Relaxed structures: In3GaTe4

Biaxial strain was applied to In3GaTe4 in the (001) plane. Positive strain is tensile. The atoms and the rest of the lattice relaxed, so that the only stress is the imposed one.

In3GaTe4 (I422), unstable to distortion according to a learned potential, relaxed in LDA (Quantum ESPRESSO):
{"group": "I422", "cell": {"a": 8.08, "c": 6.937}, "sites": [["Ga", "2a", 0, 0, 0], ["In", "2b", 0, 0, 0.5], ["In", "4c", 0, 0.5, 0], ["Te", "8j", 0.1932, 0.3068, 0.25]]}

In3GaTe4 (I422), +0.75% biaxial strain in the (001) plane, relaxed in LDA (Quantum ESPRESSO):
{"group": "I422", "cell": {"a": 8.148, "c": 6.907}, "sites": [["Ga", "2a", 0, 0, 0], ["In", "2b", 0, 0, 0.5], ["In", "4c", 0, 0.5, 0], ["Te", "8j", 0.1921, 0.3079, 0.25]]}

In3GaTe4 (I422), +1.5% biaxial strain in the (001) plane, relaxed in LDA (Quantum ESPRESSO):
{"group": "I422", "cell": {"a": 8.208, "c": 6.88}, "sites": [["Ga", "2a", 0, 0, 0], ["In", "2b", 0, 0, 0.5], ["In", "4c", 0, 0.5, 0], ["Te", "8j", 0.1911, 0.3089, 0.25]]}

In3GaTe4 (I422), +2.25% biaxial strain in the (001) plane, relaxed in LDA (Quantum ESPRESSO):
{"group": "I422", "cell": {"a": 8.269, "c": 6.854}, "sites": [["Ga", "2a", 0, 0, 0], ["In", "2b", 0, 0, 0.5], ["In", "4c", 0, 0.5, 0], ["Te", "8j", 0.1902, 0.3098, 0.25]]}

In3GaTe4 (I422), +2.25% biaxial strain in the (001) plane, other dimensions held, relaxed in LDA (Quantum ESPRESSO):
{"group": "I422", "cell": {"a": 8.269, "c": 6.937}, "sites": [["Ga", "2a", 0, 0, 0], ["In", "2b", 0, 0, 0.5], ["In", "4c", 0, 0.5, 0], ["Te", "8j", 0.1893, 0.3107, 0.25]]}
